Relaxed structures: C6H4ClNO2

Hydrostatic pressure was applied to C6H4ClNO2. The atoms and the lattice relaxed at each pressure.

C6H4ClNO2 (P1), at 1 GPa, relaxed in r2SCAN+D3(BJ):
14
Lattice="3.5339 0.0001 -0.0809 0.0566 6.7535 0.0035 1.0499 3.2416 5.9555" pbc="T T T"
N 0.466 1.19 0.316
Cl 2.545 4.338 0.252
C 3.148 5.832 0.841
C 0.419 1.573 1.596
H 0.757 2.574 1.828
C 3.113 6.198 2.184
C 3.534 7.487 2.507
O 2.91 4.069 3.252
C 2.694 5.268 3.283
H 3.502 7.816 3.535
O 2.116 5.912 4.266
H 1.123 2.967 4.879
H 1.907 5.283 5.089
C 1.142 9.975 5.934

C6H4ClNO2 (P1), at 1 GPa, relaxed in rVV10:
14
Lattice="3.5536 0.0127 -0.0996 0.0808 6.7589 -0.0063 1.0358 3.2394 5.9576" pbc="T T T"
Cl 2.557 4.344 0.211
N 0.468 1.196 0.314
C 3.178 5.846 0.81
C 0.421 1.58 1.606
H 0.761 2.587 1.841
C 3.146 6.21 2.163
C 3.574 7.506 2.491
O 2.93 4.059 3.23
C 2.718 5.272 3.263
H 3.542 7.836 3.526
O 2.13 5.922 4.258
H 1.101 2.966 4.867
H 1.908 5.284 5.091
C 1.145 9.977 5.92

C6H4ClNO2 (P1), at 1 GPa, relaxed in HSE06+D3(BJ):
14
Lattice="3.5881 0.0051 -0.0631 0.0672 6.8021 0.0103 1.1008 3.2722 5.9662" pbc="T T T"
N 0.457 1.194 0.323
Cl 2.611 4.404 0.274
C 3.21 5.89 0.864
C 0.421 1.568 1.6
H 0.757 2.567 1.836
C 3.189 6.249 2.206
C 3.614 7.531 2.533
O 2.968 4.123 3.262
C 2.77 5.317 3.302
H 3.592 7.853 3.563
O 2.211 5.958 4.29
H 1.155 3.013 4.895
H 1.985 5.337 5.09
C 1.127 3.263 5.947

C6H4ClNO2 (P1), at 3 GPa, relaxed in r2SCAN+D3(BJ):
14
Lattice="3.4055 0.0073 -0.1418 0.0691 6.5818 0.0007 0.9156 3.1598 5.858" pbc="T T T"
Cl 2.433 4.187 0.156
N 0.482 1.181 0.314
C 3.032 5.669 0.756
C 0.409 1.571 1.591
H 0.755 2.566 1.828
C 2.963 6.04 2.094
C 3.375 7.329 2.424
O 2.695 3.909 3.142
C 2.515 5.114 3.181
H 3.314 7.661 3.447
O 1.956 5.765 4.163
H 1.035 2.881 4.771
H 1.758 5.148 5.017
C 1.04 9.717 5.822

C6H4ClNO2 (P1), at 3 GPa, relaxed in rVV10:
14
Lattice="3.4304 0.019 -0.1641 0.0926 6.5986 0.0092 0.8952 3.1789 5.8656" pbc="T T T"
Cl 2.451 4.209 0.125
N 0.482 1.192 0.311
C 3.066 5.698 0.739
C 0.411 1.583 1.6
H 0.761 2.583 1.841
C 2.999 6.066 2.086
C 3.418 7.362 2.421
O 2.696 3.913 3.126
C 2.536 5.136 3.174
H 3.357 7.697 3.452
O 1.977 5.794 4.17
H 1.006 2.907 4.763
H 1.756 5.165 5.042
C 0.943 3.158 5.821

C6H4ClNO2 (P1), at 3 GPa, relaxed in HSE06+D3(BJ):
14
Lattice="3.4371 0.017 -0.1353 0.0889 6.6125 0.0102 0.9446 3.1854 5.8632" pbc="T T T"
Cl 2.481 4.239 0.169
N 0.472 1.184 0.32
C 3.076 5.714 0.771
C 0.41 1.565 1.594
H 0.755 2.558 1.835
C 3.02 6.078 2.108
C 3.438 7.359 2.442
O 2.715 3.952 3.14
C 2.568 5.153 3.191
H 3.387 7.686 3.467
O 2.038 5.806 4.182
H 1.044 2.919 4.782
H 1.817 5.197 5.006
C 0.989 3.17 5.832
